Crystal record: Y2ZnAlC (P4/mmm)

This crystal was derived from Y2GaAlC (P4/mmm) by replacing Ga by Zn.

We optimised the atoms and lattice with plane-wave r2SCAN in our DFT code, keeping the symmetry. For comparison we relaxed it with the hybrid HSE06 (our DFT code), PBEsol (our DFT code) and the machine-learned potential PET-OMat-S.

Computing times, on virtual CPUs of a shared AMD EPYC server
Method | k-points | One run
r2SCAN (our DFT code) | 8×8×10 | 36 s on 1 CPU
r2SCAN (VASP) | 8×8×10 | not given
PBEsol (our DFT code) | 8×8×10 | 19 s on 1 CPU
TPSS (VASP) | 8×8×10 | not given
HSE06 (our DFT code) | 7×7×8 | 34 s on 4 CPUs
PET-OMat-S | n/a | under 1 s on 1 CPU
One run is the wall time to compute the 5-atom cell from scratch, at fixed geometry with those k-points, plus any analysis of its bands, orbitals and charges, which differs between methods.

A machine-learned potential finds that this structure, once disturbed, distorts and gains at least 9 meV per atom. The formation energy's elemental references include diamond-cubic C. HSE06 tends to make a metal's bands too wide and its moments too large, so a GGA is often nearer to measurement. The density of states is a broadened average over interpolated bands, and can be 20% or more from the value at the Fermi level itself.

The crystal is tetragonal (P4/mmm). Its primitive cell in fractional coordinates:
a, b, c = 4.971, 4.971, 3.918 Å; α, β, γ = 90°, 90°, 90°
C 0.5 0.5 0.5
Al 0.5 0.5 0
Zn 0 0 0
Y 0 0.5 0.5
Y 0.5 0 0.5

Property | r2SCAN | HSE06 | PBEsol | PET-OMat-S
Formation energy (eV/atom) | −0.426 | −0.390 | −0.337 | −0.364
Volume per atom (Å³) | 19.36 | 19.38 | 18.85 | 19.46
Bulk modulus (GPa) | n/a | 93 | 94 | 87
Density of states at E_F (states/eV per atom) | 0.56 | 0.45 | 0.65 | n/a
Shear modulus (GPa) | n/a | 69 | 65 | 62
Debye temperature from elasticity (K) | n/a | 464 | 447 | 440
Highest phonon at Γ (cm⁻¹) | n/a | 824 | 835 | 822

It has no band gap in r2SCAN. It has none in HSE06 either.

At 0 K, PBEsol finds it unstable, with imaginary vibration at the zone centre (down to 57i cm⁻¹).